Relaxed structures: HfZrSi2O8

One point defect at a time was put into HfZrSi2O8: Si vacancy (site 2 of 2); Zr-on-Hf antisite; Zr vacancy. The perfect cell has 48 atoms. Its lattice was held, and the atoms relaxed.

A neutral Si vacancy (site 2 of 2) in HfZrSi2O8 (I-4m2), 48-atom cell, spin-polarized, relaxed in PBEsol:
{"group": "I-42m", "cell": {"a": 9.333, "c": 11.943}, "sites": [["Hf", "8i", 0.248, 0.248, 0.8769], ["O", "8i", 0.0924, 0.0924, 0.9098], ["O", "8i", 0.0926, 0.0926, 0.4018], ["O", "8i", 0.1578, 0.1578, 0.2168], ["O", "8i", 0.1588, 0.1588, 0.7173], ["O", "16j", 0.0923, 0.4073, 0.8406], ["O", "16j", 0.1573, 0.3413, 0.0345], ["Si", "2a", 0, 0, 0], ["Si", "4d", 0, 0.5, 0.25], ["Si", "8i", 0.2495, 0.2495, 0.6257], ["Zr", "4c", 0, 0.5, 0], ["Zr", "4e", 0, 0, 0.2546]]}

A neutral Zr-on-Hf antisite in HfZrSi2O8 (I-4m2), 48-atom cell, relaxed in PBEsol:
{"group": "I-42m", "cell": {"a": 9.333, "c": 11.943}, "sites": [["Hf", "2b", 0, 0, 0.5], ["Hf", "4d", 0, 0.5, 0.25], ["O", "8i", 0.0921, 0.0921, 0.3411], ["O", "8i", 0.0922, 0.0922, 0.8405], ["O", "8i", 0.157, 0.157, 0.5348], ["O", "8i", 0.1581, 0.1581, 0.0345], ["O", "16j", 0.0919, 0.4079, 0.409], ["O", "16j", 0.1573, 0.3425, 0.7155], ["Si", "4c", 0, 0.5, 0], ["Si", "4e", 0, 0, 0.2502], ["Si", "8i", 0.2495, 0.2495, 0.6252], ["Zr", "2a", 0, 0, 0], ["Zr", "8i", 0.2499, 0.2499, 0.3751]]}

A neutral Zr vacancy in HfZrSi2O8 (I-4m2), 48-atom cell, spin-polarized, relaxed in PBEsol:
{"group": "I-42m", "cell": {"a": 9.333, "c": 11.943}, "sites": [["Hf", "8i", 0.2479, 0.2479, 0.6227], ["O", "8i", 0.0933, 0.0933, 0.157], ["O", "8i", 0.1015, 0.1015, 0.6785], ["O", "8i", 0.1555, 0.1555, 0.961], ["O", "8i", 0.1608, 0.1608, 0.4705], ["O", "16j", 0.0907, 0.4058, 0.0903], ["O", "16j", 0.1525, 0.3382, 0.285], ["Si", "4c", 0, 0.5, 0], ["Si", "4e", 0, 0, 0.2482], ["Si", "8i", 0.2483, 0.2483, 0.3752], ["Zr", "2a", 0, 0, 0], ["Zr", "4d", 0, 0.5, 0.25]]}
